Relaxed structures from a DFT study of Gd on Hf's site in HfO2 (P21/c)

They can include metastable forms and reference structures, such as a clean host or a free molecule. Learned potentials proposed many of the starting structures, and made any amorphous part.

A periodic cell (GdHf23O48, charge -1), relaxed in r2SCAN:
72
Lattice="5.9776 -5.1817 -5.2301 5.9776 5.1817 -5.2301 3.3847 0 10.4407" pbc="T T T"
O 8.457 0.848 -7.034
Hf 10.202 -0.205 -6.768
Hf 7.315 -2.797 -6.319
Hf 7.294 2.372 -6.322
O 9.04 -1.702 -6.074
O 10.857 1.235 -5.326
O 6.146 3.829 -5.216
O 6.228 -1.251 -5.118
O 11.353 -1.252 -5.114
O 8.074 -3.341 -4.468
O 8.037 1.736 -4.424
Hf 9.768 -2.356 -4.164
Hf 9.793 2.79 -4.144
Hf 6.873 0.213 -3.711
Hf 11.983 0.217 -3.705
O 8.613 -0.834 -3.434
O 5.221 -3.783 -2.662
O 5.293 1.298 -2.748
O 10.411 1.337 -2.726
O 5.814 -1.326 -2.506
O 10.901 -1.325 -2.501
O 5.702 3.758 -2.468
O 2.499 0.857 -1.805
O 7.611 0.869 -1.811
O 12.716 0.857 -1.811
O 7.657 -4.294 -1.691
Hf 14.439 -0.224 -1.553
Hf 4.224 -0.228 -1.536
Hf 9.33 -0.212 -1.533
Hf 6.442 -2.817 -1.085
Hf 6.428 2.359 -1.088
O 3.041 -1.727 -0.809
O 8.161 -1.712 -0.811
O 8.156 3.443 -0.814
O 4.869 1.248 -0.127
O 9.979 1.258 -0.123
O 5.359 -1.256 0.105
O 10.468 -1.252 0.106
O 7.158 -3.421 0.846
O 7.174 1.724 0.815
O 12.286 1.739 0.804
Hf 8.9 -2.372 1.077
Hf 8.896 2.802 1.071
Gd 0.892 0.175 1.501
Hf 6.002 0.208 1.529
Hf 11.122 0.22 1.51
O 7.74 -0.85 1.79
O 12.847 -0.844 1.754
O 7.729 4.32 1.784
O 2.753 -0.909 1.856
O 9.557 -3.852 2.462
O 4.446 1.344 2.487
O 9.541 1.34 2.483
O 5.016 -1.343 2.74
O 10.037 -1.333 2.71
O 10.046 3.843 2.688
O 6.75 0.871 3.417
Hf 3.364 -0.227 3.707
Hf 8.466 -0.22 3.688
Hf 5.587 -2.807 4.135
Hf 5.561 2.375 4.124
O 7.293 -1.713 4.411
O 7.245 3.467 4.393
O 9.062 -3.876 5.015
O 9.111 1.231 5.094
O 4.014 1.26 5.112
O 4.491 -1.257 5.331
O 6.309 1.716 6.022
Hf 8.048 -2.379 6.302
Hf 8.015 2.788 6.286
Hf 5.139 0.209 6.742
O 6.866 -0.874 7.019

A periodic cell (GdHf23O48, charge +1), relaxed in r2SCAN:
72
Lattice="5.9776 -5.1817 -5.2301 5.9776 5.1817 -5.2301 3.3847 0 10.4407" pbc="T T T"
O 8.415 0.783 -7.005
Hf 10.129 -0.259 -6.715
Hf 7.28 2.358 -6.344
O 8.944 -1.86 -5.889
O 10.835 1.241 -5.346
O 6.107 3.779 -5.253
O 6.277 -1.297 -5.125
O 11.317 -1.258 -5.098
O 7.998 1.785 -4.423
Hf 9.769 2.77 -4.175
Hf 9.841 -2.327 -4.039
Hf 6.875 0.224 -3.727
Hf 11.998 0.232 -3.741
O 8.668 -0.738 -3.48
O 7.959 -3.232 -3.292
O 5.275 1.305 -2.734
O 10.452 1.348 -2.743
O 5.224 -3.828 -2.635
O 5.774 -1.287 -2.531
O 10.908 -1.325 -2.504
O 5.679 3.771 -2.45
O 7.886 -4.02 -1.996
O 12.79 0.919 -1.896
O 7.618 0.917 -1.84
O 2.432 0.854 -1.735
Hf 14.44 -0.249 -1.583
Hf 4.178 -0.201 -1.537
Hf 9.323 -0.172 -1.55
Hf 6.366 -2.73 -1.138
Hf 6.416 2.356 -1.093
O 3.037 -1.753 -0.839
O 8.11 -1.643 -0.842
O 8.112 3.575 -0.841
O 4.835 1.259 -0.097
O 10.005 1.277 -0.149
O 5.361 -1.272 0.073
O 10.445 -1.258 0.082
O 7.23 -3.561 0.615
O 7.202 1.705 0.757
O 12.352 1.666 0.776
Hf 8.874 -2.379 0.984
Hf 8.899 2.808 1.043
Gd 0.827 0.037 1.476
Hf 6.036 0.207 1.493
Hf 11.12 0.212 1.489
O 7.704 -0.921 1.787
O 12.784 -0.938 1.85
O 2.807 -0.844 1.798
O 7.702 4.267 1.805
O 9.532 -3.844 2.404
O 9.547 1.334 2.448
O 4.52 1.332 2.492
O 5.042 -1.344 2.736
O 10.007 -1.328 2.651
O 10.035 3.843 2.666
O 6.787 0.89 3.383
Hf 3.512 -0.278 3.666
Hf 8.451 -0.213 3.674
Hf 10.585 -2.737 3.964
Hf 5.632 -2.827 4.126
Hf 5.577 2.371 4.128
O 7.323 -1.714 4.439
O 7.201 3.522 4.436
O 9.214 -3.879 5.024
O 4.024 1.229 5.069
O 9.098 1.199 5.091
O 4.517 -1.281 5.312
O 6.298 1.686 6.017
Hf 8.064 -2.376 6.318
Hf 7.983 2.755 6.292
Hf 5.125 0.185 6.734
O 6.843 -0.884 7.026

A periodic cell (GdHf23O48, charge +1), relaxed in r2SCAN:
72
Lattice="5.9776 -5.1817 -5.2301 5.9776 5.1817 -5.2301 3.3847 0 10.4407" pbc="T T T"
O 8.528 0.931 -7.013
Hf 10.226 -0.19 -6.705
Hf 7.313 -2.755 -6.269
Hf 7.31 2.403 -6.292
O 9.037 -1.667 -6.006
O 10.896 1.305 -5.233
O 6.146 3.855 -5.2
O 11.347 -1.259 -5.083
O 6.237 -1.225 -5.081
O 8.051 -3.315 -4.37
O 8.031 1.794 -4.37
Hf 9.754 -2.354 -4.116
Hf 9.745 2.834 -4.053
Hf 11.92 0.137 -3.661
Hf 6.879 0.259 -3.686
O 8.619 -0.802 -3.397
O 5.299 1.341 -2.705
O 10.41 1.341 -2.676
O 5.345 -3.739 -2.598
O 10.911 -1.296 -2.468
O 5.791 -1.242 -2.478
O 5.745 3.805 -2.415
O 12.835 1.042 -2.014
O 2.501 0.914 -1.769
O 7.614 0.888 -1.784
Hf 14.456 -0.193 -1.564
Hf 4.19 -0.15 -1.492
Hf 9.311 -0.181 -1.498
Hf 6.307 -2.621 -1.069
Hf 6.449 2.378 -1.05
O 7.566 -4.318 -0.961
O 8.138 -1.708 -0.778
O 8.208 3.432 -0.766
O 3.036 -1.648 -0.701
O 4.879 1.267 -0.069
O 10.034 1.261 -0.087
O 10.482 -1.245 0.144
O 5.371 -1.252 0.171
O 7.46 -3.818 0.462
O 7.219 1.679 0.822
O 12.374 1.683 0.771
Hf 9.019 -2.327 1.083
Hf 8.908 2.794 1.115
Gd 0.869 0.151 1.478
Hf 6.025 0.237 1.573
Hf 11.167 0.246 1.556
O 7.7 -0.98 1.836
O 12.872 -0.837 1.847
O 7.68 4.24 1.854
O 2.739 -0.823 2.01
O 9.585 -3.816 2.464
O 9.58 1.341 2.513
O 4.447 1.347 2.551
O 10.067 -1.3 2.739
O 10.047 3.877 2.722
O 5.025 -1.332 2.803
O 6.807 0.917 3.408
Hf 8.492 -0.211 3.719
Hf 3.502 -0.275 3.829
Hf 5.617 2.391 4.15
Hf 5.633 -2.814 4.158
O 7.285 -1.643 4.489
O 7.216 3.584 4.469
O 9.072 -3.853 5.03
O 4.095 1.267 5.137
O 9.134 1.259 5.113
O 4.537 -1.264 5.385
O 6.361 1.721 6.035
Hf 8.061 -2.341 6.318
Hf 8.031 2.82 6.333
Hf 5.172 0.234 6.781
O 6.849 -0.889 7.098

A periodic cell (GdHf47O96, charge -1), relaxed in r2SCAN:
144
Lattice="-4.249 10.3634 -5.2171 -4.249 -10.3634 -5.2171 -6.8419 0 10.4537" pbc="T T T"
Gd -7.606 0.175 -8.933
O -8.784 -1.427 -7.664
O -6.861 -4.315 -7.023
O -6.817 0.89 -6.893
Hf -10.26 -0.214 -6.73
Hf -8.045 -2.826 -6.293
Hf -8.039 2.36 -6.287
O -6.325 -1.734 -6.013
O -6.322 3.473 -6.008
O -4.547 -9.054 -5.414
O -4.488 -3.92 -5.335
O -9.61 1.242 -5.291
O -4.471 1.261 -5.315
O -4.498 6.404 -5.335
O -9.123 -1.261 -5.076
O -7.297 -3.468 -4.395
O -7.316 1.75 -4.361
O -7.313 6.895 -4.412
Hf -5.566 -7.564 -4.127
Hf -10.687 -2.373 -4.119
Hf -5.581 -2.375 -4.133
Hf -5.578 2.806 -4.128
Hf -5.601 7.966 -4.139
Hf -8.465 -4.974 -3.684
Hf -3.35 -4.963 -3.693
Hf -8.475 0.218 -3.677
Hf -3.358 0.222 -3.694
Hf -8.471 5.389 -3.689
Hf -3.354 5.392 -3.7
O -6.747 -6.057 -3.408
O -11.857 -0.87 -3.396
O -6.755 -0.867 -3.411
O -6.75 4.316 -3.408
O -10.031 -3.85 -2.718
O -4.929 -3.848 -2.727
O -10.043 1.335 -2.698
O -4.934 1.329 -2.721
O -4.931 6.472 -2.735
O -5.014 -8.968 -2.64
O -4.416 -6.5 -2.493
O -9.556 -1.339 -2.473
O -4.45 -1.337 -2.495
O -9.544 3.843 -2.487
O -4.441 3.833 -2.49
O -7.725 -4.325 -1.792
O -2.613 -4.308 -1.802
O -12.842 0.861 -1.782
O -7.734 0.854 -1.779
O -2.624 0.869 -1.809
O -7.727 6.047 -1.793
Hf -6.001 -5.41 -1.522
Hf -11.125 -0.222 -1.5
Hf -6.008 -0.218 -1.52
Hf -6.007 4.96 -1.523
Hf -8.894 -2.815 -1.078
Hf -3.803 -2.812 -1.091
Hf -8.9 2.369 -1.07
Hf -3.785 2.372 -1.08
Hf -8.894 7.558 -1.073
O -7.175 -6.916 -0.802
O -12.305 -1.72 -0.781
O -7.179 -1.732 -0.805
O -2.131 -1.705 -0.81
O -7.178 3.449 -0.803
O -2.087 3.479 -0.801
O -7.188 8.641 -0.788
O -10.45 -3.944 -0.111
O -5.368 -3.934 -0.113
O -10.462 1.251 -0.097
O -5.358 1.254 -0.113
O -10.462 6.443 -0.102
O -5.359 6.432 -0.111
O -9.976 -6.446 0.129
O -4.876 -6.44 0.123
O -9.976 -1.265 0.129
O -4.882 -1.257 0.12
O -9.96 3.936 0.123
O -4.874 3.925 0.121
O -8.156 -8.639 0.822
O -13.272 -3.463 0.82
O -8.158 -3.456 0.818
O -8.157 1.723 0.822
O -3.052 1.729 0.813
O -13.237 1.847 0.779
O -8.154 6.902 0.82
Hf -6.435 -7.562 1.097
Hf -11.524 -2.393 1.106
Hf -6.438 -2.374 1.091
Hf -11.542 2.823 1.088
Hf -6.439 2.803 1.091
Hf -9.322 -4.972 1.536
Hf -9.334 0.21 1.548
Hf -4.218 0.215 1.526
Hf -9.326 5.399 1.542
O -7.598 -6.039 1.797
O -7.598 -0.86 1.805
O -2.506 -0.86 1.794
O -12.703 4.346 1.81
O -7.606 4.312 1.81
O -12.58 -0.912 1.879
O -10.892 -3.855 2.509
O -5.779 -3.845 2.497
O -10.885 1.343 2.518
O -5.789 1.336 2.495
O -10.892 6.523 2.511
O -10.411 -6.51 2.737
O -5.298 -1.34 2.73
O -5.299 3.842 2.734
O -10.404 3.856 2.748
O -10.407 9.031 2.715
O -10.322 -1.345 2.764
O -8.575 -4.307 3.42
O -3.502 0.845 3.432
O -8.574 0.872 3.432
O -8.579 6.043 3.429
Hf -11.985 -5.4 3.714
Hf -6.854 -5.388 3.698
Hf -11.973 -0.227 3.73
Hf -6.862 -0.217 3.701
Hf -11.988 4.956 3.712
Hf -6.867 4.958 3.703
Hf -9.75 -7.976 4.148
Hf -4.647 2.368 4.141
Hf -9.775 7.553 4.147
Hf -9.748 -2.809 4.151
Hf -9.76 2.372 4.151
O -8.014 -6.88 4.387
O -8.026 -1.724 4.428
O -8.037 3.456 4.425
O -6.211 1.255 5.105
O -10.852 -6.421 5.345
O -5.722 -1.254 5.339
O -10.93 9.002 5.252
O -10.85 -1.258 5.358
O -10.838 3.911 5.355
O -9.015 -3.453 6.045
O -9.008 1.717 6.042
Hf -7.293 -2.37 6.315
Hf -7.296 2.805 6.318
Hf -5.081 0.215 6.752
O -8.481 -0.87 7.032
O -8.475 4.306 7.04
O -6.64 1.331 7.7
Hf -7.745 -0.225 8.919

A periodic cell (GdHf47O96, charge +1), relaxed in r2SCAN:
144
Lattice="-4.249 10.3634 -5.2171 -4.249 -10.3634 -5.2171 -6.8419 0 10.4537" pbc="T T T"
Gd -7.652 0.043 -8.95
O -8.775 -1.415 -7.668
O -6.58 1.146 -7.171
O -6.859 -4.278 -7.039
Hf -10.281 -0.205 -6.719
Hf -8.057 -2.816 -6.291
Hf -8.094 2.457 -6.295
O -6.363 -1.605 -6.023
O -6.362 3.527 -5.987
O -4.388 -9.047 -5.385
O -4.492 -3.928 -5.338
O -4.455 1.221 -5.323
O -9.622 1.261 -5.285
O -4.505 6.387 -5.329
O -9.134 -1.253 -5.078
O -9.119 3.892 -5.085
O -7.24 1.61 -4.541
O -7.276 -3.472 -4.434
O -7.327 6.856 -4.42
Hf -5.561 -7.553 -4.115
Hf -10.698 -2.359 -4.112
Hf -5.585 -2.36 -4.132
Hf -5.58 2.788 -4.141
Hf -5.645 7.936 -4.142
Hf -8.473 -4.963 -3.701
Hf -3.344 -4.952 -3.693
Hf -8.476 0.209 -3.685
Hf -3.356 0.217 -3.682
Hf -8.489 5.369 -3.662
Hf -3.375 5.383 -3.709
O -6.766 -6.07 -3.405
O -11.872 -0.857 -3.369
O -6.781 -0.905 -3.376
O -6.794 4.234 -3.373
O -10.037 -3.849 -2.728
O -4.94 -3.823 -2.728
O -10.047 1.319 -2.679
O -4.921 1.329 -2.723
O -4.944 6.47 -2.735
O -4.961 -8.979 -2.619
O -4.453 -6.455 -2.489
O -9.565 -1.334 -2.47
O -4.454 -1.32 -2.499
O -9.576 3.827 -2.453
O -4.439 3.839 -2.491
O -7.73 -4.295 -1.821
O -2.621 -4.293 -1.811
O -7.704 0.908 -1.829
O -2.592 0.892 -1.817
O -7.717 6.055 -1.808
O -12.895 0.861 -1.674
Hf -6.041 -5.387 -1.522
Hf -11.14 -0.21 -1.48
Hf -6.013 -0.22 -1.515
Hf -6.009 4.946 -1.52
Hf -8.899 -2.796 -1.083
Hf -3.83 -2.814 -1.095
Hf -8.9 2.359 -1.055
Hf -3.776 2.375 -1.083
Hf -8.9 7.54 -1.074
O -7.196 -6.884 -0.758
O -12.31 -1.728 -0.782
O -7.193 -1.711 -0.778
O -2.164 -1.698 -0.804
O -7.203 3.468 -0.772
O -2.061 3.481 -0.792
O -7.201 8.652 -0.777
O -12.359 3.334 -0.627
O -10.449 -3.931 -0.119
O -5.385 -3.949 -0.101
O -5.334 1.257 -0.115
O -10.463 6.419 -0.09
O -5.355 6.439 -0.114
O -10.5 1.261 -0.048
O -9.975 -6.435 0.123
O -9.978 -1.263 0.13
O -4.883 -1.266 0.121
O -4.871 3.921 0.114
O -9.989 3.919 0.165
O -8.165 -8.657 0.84
O -13.284 -3.458 0.823
O -8.146 -3.485 0.822
O -8.141 1.694 0.808
O -3.005 1.701 0.794
O -8.154 6.902 0.822
Hf -6.46 -7.588 1.121
Hf -11.531 -2.413 1.083
Hf -6.427 -2.394 1.105
Hf -6.43 2.803 1.094
Hf -11.46 2.841 1.228
Hf -9.318 -4.968 1.526
Hf -9.289 0.19 1.544
Hf -4.212 0.213 1.516
Hf -9.307 5.415 1.554
O -12.533 -0.866 1.848
O -7.582 -0.884 1.817
O -2.496 -0.865 1.801
O -7.611 4.298 1.819
O -12.659 4.413 1.789
O -7.66 -6.127 1.902
O -13.34 1.946 2.026
O -10.879 -3.86 2.5
O -5.813 -3.893 2.526
O -10.805 1.321 2.546
O -5.777 1.324 2.491
O -10.879 6.529 2.525
O -10.448 -6.502 2.702
O -5.277 -1.365 2.726
O -5.293 3.84 2.727
O -10.41 9.038 2.719
O -10.295 -1.362 2.784
O -10.403 3.841 2.766
O -8.543 0.851 3.443
O -3.491 0.87 3.422
O -8.572 6.037 3.433
O -8.598 -4.383 3.466
Hf -12.018 -5.367 3.705
Hf -11.82 -0.289 3.716
Hf -6.839 -0.23 3.705
Hf -12.008 4.974 3.72
Hf -6.851 4.964 3.695
Hf -6.894 -5.452 3.76
Hf -9.855 -7.914 4.008
Hf -4.654 2.371 4.145
Hf -9.774 7.539 4.143
Hf -9.714 -2.845 4.168
Hf -9.73 2.351 4.17
O -8.002 -1.754 4.425
O -8.034 3.459 4.419
O -6.205 1.253 5.1
O -10.969 8.968 5.231
O -10.814 -6.453 5.348
O -5.717 -1.257 5.349
O -10.825 -1.288 5.355
O -10.853 3.88 5.358
O -9.001 1.706 6.039
O -9.018 -3.442 6.056
Hf -7.285 -2.381 6.319
Hf -7.314 2.816 6.285
Hf -5.095 0.196 6.758
O -8.48 -0.883 7.047
O -8.493 4.31 7.036
O -6.653 1.345 7.678
Hf -7.759 -0.251 8.91

A periodic cell (GdHf47O96, charge +1), relaxed in r2SCAN:
144
Lattice="-4.249 10.3634 -5.2171 -4.249 -10.3634 -5.2171 -6.8419 0 10.4537" pbc="T T T"
Gd -7.633 0.13 -8.986
O -8.757 -1.412 -7.658
O -6.851 -4.308 -7.035
Hf -10.254 -0.22 -6.723
Hf -8.031 -2.833 -6.298
Hf -8.177 2.549 -6.324
O -6.916 0.853 -6.207
O -6.287 -1.747 -6.008
O -6.343 3.463 -6.031
O -4.545 -9.057 -5.416
O -4.469 -3.919 -5.334
O -9.556 1.278 -5.251
O -4.399 1.257 -5.334
O -4.482 6.406 -5.348
O -9.141 -1.282 -5.085
O -7.021 1.347 -4.793
O -7.294 -3.482 -4.416
O -7.295 6.866 -4.43
Hf -5.578 -7.54 -4.157
Hf -5.463 2.836 -4.169
Hf -10.715 -2.391 -4.13
Hf -5.589 -2.387 -4.128
Hf -5.605 7.957 -4.145
Hf -8.487 -4.967 -3.704
Hf -3.342 -4.938 -3.709
Hf -8.541 0.122 -3.663
Hf -3.315 0.232 -3.69
Hf -8.468 5.397 -3.681
Hf -3.327 5.415 -3.701
O -6.77 -6.047 -3.413
O -11.864 -0.885 -3.375
O -6.806 -0.939 -3.379
O -6.799 4.17 -3.416
O -4.912 1.349 -2.762
O -10.041 -3.833 -2.72
O -4.931 -3.828 -2.726
O -10.053 1.319 -2.691
O -4.929 6.469 -2.749
O -4.894 -8.943 -2.626
O -4.458 -6.436 -2.514
O -9.549 -1.311 -2.471
O -4.459 -1.311 -2.5
O -9.55 3.84 -2.493
O -4.424 3.845 -2.518
O -7.637 1.024 -1.999
O -7.74 -4.28 -1.809
O -2.613 -4.296 -1.817
O -12.848 0.874 -1.77
O -2.612 0.878 -1.819
O -7.697 6.053 -1.836
Hf -6.002 -0.206 -1.551
Hf -6.059 -5.35 -1.538
Hf -11.15 -0.202 -1.485
Hf -5.999 4.944 -1.538
Hf -8.91 -2.792 -1.057
Hf -3.804 -2.8 -1.095
Hf -8.892 2.384 -1.086
Hf -3.777 2.377 -1.093
Hf -8.894 7.551 -1.091
O -7.156 -6.906 -0.796
O -2.134 -1.698 -0.806
O -7.221 -1.647 -0.778
O -7.198 3.493 -0.776
O -2.082 3.49 -0.805
O -7.194 8.654 -0.793
O -12.336 -1.672 -0.727
O -10.467 -3.914 -0.1
O -5.371 -3.931 -0.114
O -10.452 1.264 -0.094
O -5.343 1.26 -0.139
O -10.457 6.442 -0.111
O -5.36 6.421 -0.125
O -9.955 -6.429 0.122
O -4.862 -6.449 0.128
O -9.995 -1.253 0.144
O -4.878 -1.258 0.112
O -9.954 3.93 0.118
O -4.87 3.919 0.102
O -8.11 1.665 0.75
O -8.149 -8.649 0.816
O -8.146 -3.457 0.801
O -13.276 -3.426 0.834
O -3.03 1.723 0.795
O -13.259 1.847 0.849
O -8.148 6.877 0.791
Hf -6.469 -7.567 1.119
Hf -11.547 -2.361 1.134
Hf -6.436 -2.357 1.089
Hf -11.541 2.818 1.093
Hf -6.429 2.807 1.079
Hf -9.324 -4.958 1.529
Hf -9.316 0.221 1.537
Hf -4.204 0.219 1.513
Hf -9.321 5.386 1.536
O -7.606 -6.039 1.803
O -7.605 -0.874 1.826
O -2.479 -0.854 1.805
O -7.615 4.285 1.828
O -12.707 4.353 1.803
O -12.601 -0.853 1.986
O -10.887 -3.84 2.512
O -5.77 -3.845 2.493
O -10.892 1.326 2.53
O -5.762 1.338 2.484
O -10.887 6.514 2.502
O -10.402 -6.505 2.741
O -5.284 -1.335 2.721
O -10.406 3.851 2.741
O -5.291 3.854 2.725
O -10.397 9.027 2.712
O -10.308 -1.342 2.788
O -8.564 -4.313 3.415
O -8.546 0.898 3.402
O -3.456 0.878 3.415
O -8.565 6.064 3.42
Hf -11.972 -5.389 3.707
Hf -6.852 -5.396 3.703
Hf -6.844 -0.216 3.697
Hf -11.993 4.974 3.685
Hf -6.856 4.971 3.703
Hf -11.831 -0.291 3.802
Hf -9.712 2.381 4.129
Hf -4.638 2.377 4.127
Hf -9.77 7.55 4.135
Hf -9.755 -7.963 4.161
Hf -9.71 -2.832 4.155
O -8.016 -6.891 4.403
O -8.014 -1.712 4.432
O -8.022 3.478 4.432
O -6.197 1.263 5.095
O -10.937 9.01 5.244
O -10.851 -6.417 5.346
O -5.705 -1.254 5.332
O -10.836 3.915 5.344
O -10.815 -1.269 5.372
O -8.991 -3.452 6.037
O -8.979 1.728 6.034
Hf -7.27 -2.37 6.309
Hf -7.273 2.815 6.318
Hf -5.086 0.213 6.751
O -8.465 -0.875 7.033
O -8.459 4.32 7.032
O -6.633 1.334 7.698
Hf -7.742 -0.223 8.907

A periodic cell (GdHf23O48, charge +1), relaxed in HSE06:
72
Lattice="5.9776 -5.1817 -5.2301 5.9776 5.1817 -5.2301 3.3847 0 10.4407" pbc="T T T"
O 8.411 0.775 -7.002
Hf 10.131 -0.262 -6.719
Hf 7.284 2.358 -6.346
O 8.948 -1.869 -5.896
O 10.834 1.239 -5.341
O 6.112 3.786 -5.254
O 6.279 -1.299 -5.128
O 11.316 -1.257 -5.104
O 7.992 1.795 -4.421
Hf 9.766 2.771 -4.175
Hf 9.837 -2.331 -4.045
Hf 6.874 0.222 -3.727
Hf 11.997 0.232 -3.737
O 8.675 -0.731 -3.491
O 7.951 -3.226 -3.26
O 5.273 1.305 -2.729
O 10.454 1.353 -2.738
O 5.23 -3.84 -2.631
O 5.773 -1.292 -2.534
O 10.906 -1.325 -2.506
O 5.683 3.771 -2.459
O 7.901 -3.991 -2.025
O 7.623 0.923 -1.85
O 12.795 0.925 -1.902
O 2.425 0.845 -1.723
Hf 9.322 -0.173 -1.555
Hf 14.443 -0.248 -1.583
Hf 4.179 -0.202 -1.536
Hf 6.363 -2.738 -1.135
Hf 6.415 2.355 -1.094
O 3.039 -1.759 -0.842
O 8.099 -1.636 -0.836
O 8.106 3.579 -0.841
O 4.833 1.257 -0.093
O 10.005 1.274 -0.147
O 5.358 -1.271 0.073
O 10.441 -1.257 0.076
O 7.232 -3.57 0.609
O 7.207 1.696 0.748
O 12.355 1.66 0.776
Hf 8.87 -2.379 0.983
Hf 8.898 2.807 1.037
Gd 0.837 0.038 1.474
Hf 6.03 0.205 1.497
Hf 11.119 0.207 1.489
O 7.697 -0.928 1.796
O 2.815 -0.823 1.787
O 7.695 4.258 1.814
O 12.78 -0.943 1.855
O 9.533 -3.846 2.405
O 4.519 1.335 2.495
O 9.548 1.334 2.451
O 10.003 -1.331 2.645
O 5.04 -1.344 2.741
O 10.033 3.839 2.661
O 6.791 0.898 3.382
Hf 3.506 -0.274 3.667
Hf 8.45 -0.214 3.671
Hf 10.59 -2.736 3.961
Hf 5.634 -2.829 4.131
Hf 5.579 2.374 4.131
O 7.323 -1.713 4.448
O 7.197 3.533 4.447
O 9.221 -3.878 5.028
O 4.024 1.23 5.073
O 9.1 1.199 5.096
O 4.514 -1.281 5.309
O 6.299 1.689 6.023
Hf 8.068 -2.382 6.318
Hf 7.988 2.757 6.29
Hf 5.126 0.183 6.735
O 6.842 -0.888 7.028

A periodic cell (GdHf23O48, charge -1), relaxed in HSE06:
72
Lattice="5.9776 -5.1817 -5.2301 5.9776 5.1817 -5.2301 3.3847 0 10.4407" pbc="T T T"
O 8.456 0.85 -7.037
Hf 10.203 -0.202 -6.766
Hf 7.315 -2.794 -6.321
Hf 7.294 2.375 -6.324
O 9.04 -1.699 -6.07
O 10.86 1.237 -5.325
O 6.143 3.827 -5.217
O 6.224 -1.252 -5.119
O 11.35 -1.254 -5.115
O 8.074 -3.343 -4.471
O 8.036 1.734 -4.427
Hf 9.768 -2.359 -4.163
Hf 9.793 2.787 -4.142
Hf 6.873 0.211 -3.713
Hf 11.983 0.214 -3.707
O 8.614 -0.836 -3.431
O 5.225 -3.785 -2.66
O 5.296 1.296 -2.746
O 10.414 1.335 -2.725
O 5.811 -1.324 -2.507
O 10.898 -1.323 -2.502
O 5.699 3.76 -2.469
O 2.498 0.859 -1.809
O 7.61 0.871 -1.814
O 12.715 0.859 -1.814
O 7.656 -4.292 -1.694
Hf 14.439 -0.221 -1.551
Hf 4.224 -0.225 -1.534
Hf 9.33 -0.209 -1.531
Hf 6.442 -2.814 -1.086
Hf 6.428 2.362 -1.09
O 3.042 -1.725 -0.805
O 8.161 -1.71 -0.808
O 8.157 3.445 -0.81
O 4.872 1.25 -0.127
O 9.983 1.259 -0.122
O 5.356 -1.257 0.104
O 10.465 -1.254 0.105
O 7.158 -3.423 0.843
O 7.174 1.722 0.811
O 12.286 1.736 0.801
Hf 8.9 -2.375 1.079
Hf 8.897 2.799 1.072
Gd 0.892 0.173 1.499
Hf 6.002 0.205 1.526
Hf 11.122 0.217 1.509
O 7.741 -0.852 1.793
O 12.847 -0.846 1.757
O 7.73 4.318 1.787
O 2.753 -0.911 1.859
O 9.56 -3.854 2.463
O 4.449 1.342 2.489
O 9.544 1.338 2.485
O 5.013 -1.341 2.739
O 10.034 -1.331 2.708
O 10.043 3.845 2.686
O 6.75 0.872 3.414
Hf 3.364 -0.224 3.709
Hf 8.466 -0.217 3.69
Hf 5.587 -2.804 4.133
Hf 5.561 2.378 4.122
O 7.293 -1.711 4.414
O 7.245 3.469 4.397
O 9.065 -3.874 5.016
O 9.114 1.232 5.095
O 4.018 1.261 5.114
O 4.488 -1.259 5.33
O 6.309 1.714 6.019
Hf 8.048 -2.382 6.304
Hf 8.015 2.785 6.288
Hf 5.139 0.206 6.74
O 6.867 -0.876 7.022

A periodic cell (GdHf23O48, net moment 1 μB), relaxed in HSE06:
72
Lattice="5.9776 -5.1817 -5.2301 5.9776 5.1817 -5.2301 3.3847 0 10.4407" pbc="T T T"
O 8.442 0.834 -7.035
Hf 10.182 -0.201 -6.767
Hf 7.287 2.363 -6.324
O 9.043 -1.715 -6.048
O 10.856 1.24 -5.326
O 6.131 3.802 -5.217
O 6.249 -1.284 -5.124
O 11.392 -1.233 -5.124
O 8.109 -3.327 -4.427
O 8.037 1.721 -4.416
Hf 9.915 -2.309 -4.154
Hf 9.787 2.788 -4.15
Hf 6.854 0.203 -3.716
Hf 12.009 0.248 -3.704
O 8.579 -0.94 -3.443
O 5.212 -3.786 -2.663
O 5.292 1.285 -2.739
O 10.409 1.329 -2.73
O 5.806 -1.329 -2.515
O 10.918 -1.31 -2.512
O 5.686 3.742 -2.466
O 7.623 0.853 -1.835
O 12.726 0.875 -1.815
O 7.653 -4.283 -1.715
O 2.476 0.854 -1.718
Hf 4.222 -0.237 -1.524
Hf 9.339 -0.214 -1.531
Hf 14.436 -0.226 -1.547
Hf 6.431 -2.809 -1.091
Hf 6.448 2.34 -1.103
O 3.037 -1.747 -0.812
O 8.157 -1.705 -0.816
O 8.164 3.439 -0.843
O 4.856 1.262 -0.115
O 9.978 1.257 -0.129
O 5.354 -1.248 0.098
O 10.466 -1.249 0.09
O 7.162 -3.409 0.831
O 7.167 1.726 0.8
O 12.283 1.744 0.8
Hf 8.896 -2.368 1.057
Hf 8.893 2.801 1.064
Gd 0.836 0.113 1.522
Hf 6.005 0.197 1.531
Hf 11.121 0.229 1.499
O 2.771 -0.85 1.808
O 7.741 -0.848 1.787
O 12.843 -0.846 1.757
O 7.74 4.328 1.784
O 9.564 -3.838 2.46
O 9.538 1.345 2.481
O 4.459 1.363 2.491
O 5.004 -1.34 2.737
O 10.033 -1.32 2.688
O 10.041 3.849 2.695
O 6.747 0.872 3.418
Hf 3.366 -0.213 3.7
Hf 8.45 -0.209 3.681
Hf 5.583 -2.798 4.134
Hf 10.66 -2.754 4.056
Hf 5.564 2.372 4.135
O 7.296 -1.707 4.419
O 7.239 3.469 4.401
O 9.105 -3.875 5.026
O 9.106 1.208 5.105
O 4.009 1.26 5.11
O 4.484 -1.253 5.332
O 6.286 1.715 6.046
Hf 8.033 -2.378 6.306
Hf 7.996 2.768 6.291
Hf 5.122 0.191 6.747
O 6.856 -0.862 7.037
